Computed properties of GaAl5As2P4 (Cm)

This crystal was built from GaAl5As6 (C2/m; itself made from AlAs by substitution) by replacing 66.7% of the As by P in an ordered pattern.

How was it computed?
The geometry is from PBE (420 eV cutoff) under symmetry constraints. Single-point runs followed with r2SCAN. Values from the machine-learned potential PET-OMat-S follow a separate relaxation.

Computing times, on virtual CPUs of a shared Intel Xeon (Granite Rapids) server
Method | k-points | One run
PBE | 9×9×4 | 3.6 min on 1 CPU
r2SCAN | 9×9×4 | 5.2 min on 1 CPU
PET-OMat-S | n/a | under 1 s on 1 CPU
One run is the wall time to compute the 12-atom cell from scratch, at fixed geometry with those k-points, plus any analysis of its bands, orbitals and charges, which differs between methods.

The density of states is a broadened average over interpolated bands, and can be 20% or more from the value at the Fermi level itself. The formation energy's elemental references include orthorhombic P.

What does the calculation predict?
Formation energy (eV/atom): PBE gives −0.267, PET-OMat-S gives −0.239
Volume per atom (Å³): PBE gives 17.21, PET-OMat-S gives 17.26
Bulk modulus (GPa): PET-OMat-S gives 91
Density of states within 0.4 eV of E_F (states/eV per atom): PBE gives 0.23, r2SCAN gives 0.19

It has no band gap in PBE, and the states at the Fermi level are mainly P p and As p.

What is known of its stability?
At 0 K, PET-OMat-S finds no imaginary vibration in a supercell of 48 atoms. Its PBE energy of mixing from GaAl5As6 and GaAl5P6 in the C2/m structure is +7 meV/atom.

Where are the atoms?
The crystal is monoclinic (Cm). Its primitive cell in fractional coordinates:
a, b, c = 3.641, 6.924, 8.767 Å; α, β, γ = 103.91°, 90°, 105.24°
Al 0.8397 0.6793 0.18
Al 0.4957 0.9914 0.4918
Al 0.6662 0.3325 0.3336
Al 0.1653 0.3306 0.8279
Al 0.343 0.686 0.6716
Ga 0.9891 0.9781 0.9922
P 0.3051 0.6102 0.3633
P 0.3547 0.7095 0.9731
P 0.9763 0.9526 0.6911
P 0.0274 0.0547 0.3096
As 0.6396 0.2792 0.0296
As 0.698 0.3959 0.6362